Computed properties of Ag2Cu2Cr4Se7S (P1)

This crystal was built from AgCuCr2S4 (Cm; itself made from AgCrSe2 by substitution) by replacing 87.5% of the S by Se in an ordered pattern.

Method
We optimised the atoms and lattice with plane-wave PBE. We then ran the hybrid PBE0 on the result.

Computing times, on virtual CPUs of a shared Intel Xeon (Granite Rapids) server
Method | k-points | One run
PBE | 4×4×4 | 1.9 min on 16 CPUs
r2SCAN+rVV10 | 4×4×4 | 4.9 min on 6 CPUs
PBE0 | 2×3×3 | 5.7 min on 16 CPUs
One run is the wall time to compute the 16-atom cell from scratch, at fixed geometry with those k-points, plus any analysis of its bands, orbitals and charges, which differs between methods.

The PBE0 k-mesh misses a band edge, which was reached by a step of 0.22 eV along the PBE bands. The formation energy's elemental references include the S8 molecule. Bulk Ag2Cu2Cr4Se7S was computed with parallel spins. At its relaxed geometry under PBE, the lower of two antiparallel starts ends about 30 meV per magnetic atom higher, and no other order was tried.

Properties
Property | PBE | PBE0
Band gap (eV) | 0.22 | 1.44
Formation energy (eV/atom) | −0.362 | n/a
Spin moment per atom (μB) | 0.75 | 0.75
Volume per atom (Å³) | 20.08 | n/a

The PBE gap is so narrow that the bands may be crossed or inverted.

Stability
At 0 K, the machine-learned potential MACE-MPA-0 finds no imaginary vibration in a supercell of 32 atoms. Its PBE energy of mixing from AgCuCr2S4 and AgCuCr2Se4 in the Cm structure is −3 meV/atom.

Structure
The crystal is triclinic (P1). Its primitive cell in extended XYZ format, in Å:
16
Lattice="-6.7143 -1.872 0.0198 0.0061 7.4657 0.0025 1.0097 3.7315 -6.4117" pbc="T T T"
Se -0.536 9.321 -5.545
Se -0.535 5.608 -5.556
Se -4.722 1.844 -4.12
Se -4.594 5.604 -4.069
Se -0.83 3.73 -2.311
Se -5.101 3.733 -0.745
Se -5.057 -0.01 -0.761
S -0.754 7.471 -2.322
Cr -6.173 7.415 -3.174
Cr -6.198 3.772 -3.188
Cr 0.99 7.464 -6.375
Cr -0.059 7.467 -0.043
Cu -2.907 9.314 -5.897
Cu -2.892 5.604 -5.942
Ag -3.27 3.603 -2.732
Ag -3.121 7.59 -2.743